Relaxed structures: Ga4Al2P3Sb3

A uniaxial stress strained Ga4Al2P3Sb3 along [110]. Positive strain is tensile. The atoms and the rest of the lattice relaxed, so that the only stress is the imposed one.

Ga4Al2P3Sb3 (P-4m2), -2.4% uniaxial strain along [110], relaxed in PBE (VASP):
{"group": "C222", "cell": {"a": 5.716, "b": 5.902, "c": 17.736}, "sites": [["Al", "4k", 0.25, 0.25, 0.0929], ["Ga", "4k", 0.25, 0.25, 0.4255], ["Ga", "4k", 0.25, 0.25, 0.7587], ["P", "2c", 0, 0.5, 0.5], ["P", "4j", 0, 0.5, 0.1662], ["Sb", "2a", 0, 0, 0], ["Sb", "4i", 0, 0, 0.3334]]}

Ga4Al2P3Sb3 (P-4m2), -1.2% uniaxial strain along [110], relaxed in PBE (VASP):
{"group": "C222", "cell": {"a": 5.786, "b": 5.879, "c": 17.67}, "sites": [["Al", "4k", 0.25, 0.25, 0.0929], ["Ga", "4k", 0.25, 0.25, 0.4254], ["Ga", "4k", 0.25, 0.25, 0.7587], ["P", "2c", 0, 0.5, 0.5], ["P", "4j", 0, 0.5, 0.1662], ["Sb", "2a", 0, 0, 0], ["Sb", "4i", 0, 0, 0.3334]]}

Ga4Al2P3Sb3 (P-4m2), +1.2% uniaxial strain along [110], relaxed in PBE (VASP):
{"group": "C222", "cell": {"a": 5.836, "b": 5.927, "c": 17.543}, "sites": [["Al", "4k", 0.25, 0.25, 0.4072], ["Ga", "4k", 0.25, 0.25, 0.0746], ["Ga", "4k", 0.25, 0.25, 0.7412], ["P", "2b", 0, 0.5, 0], ["P", "4j", 0, 0.5, 0.334], ["Sb", "2d", 0, 0, 0.5], ["Sb", "4i", 0, 0, 0.1667]]}

Ga4Al2P3Sb3 (P-4m2), +2.4% uniaxial strain along [110], relaxed in PBE (VASP):
{"group": "C222", "cell": {"a": 5.815, "b": 5.997, "c": 17.484}, "sites": [["Al", "4k", 0.25, 0.25, 0.4072], ["Ga", "4k", 0.25, 0.25, 0.0746], ["Ga", "4k", 0.25, 0.25, 0.7411], ["P", "2b", 0, 0.5, 0], ["P", "4j", 0, 0.5, 0.3341], ["Sb", "2d", 0, 0, 0.5], ["Sb", "4i", 0, 0, 0.1667]]}

Ga4Al2P3Sb3 (P-4m2), +2.4% uniaxial strain along [110], other dimensions held, relaxed in PBE (VASP):
{"group": "C222", "cell": {"a": 5.857, "b": 5.997, "c": 17.606}, "sites": [["Al", "4k", 0.25, 0.25, 0.4073], ["Ga", "4k", 0.25, 0.25, 0.0747], ["Ga", "4k", 0.25, 0.25, 0.7412], ["P", "2b", 0, 0.5, 0], ["P", "4j", 0, 0.5, 0.3342], ["Sb", "2d", 0, 0, 0.5], ["Sb", "4i", 0, 0, 0.1667]]}
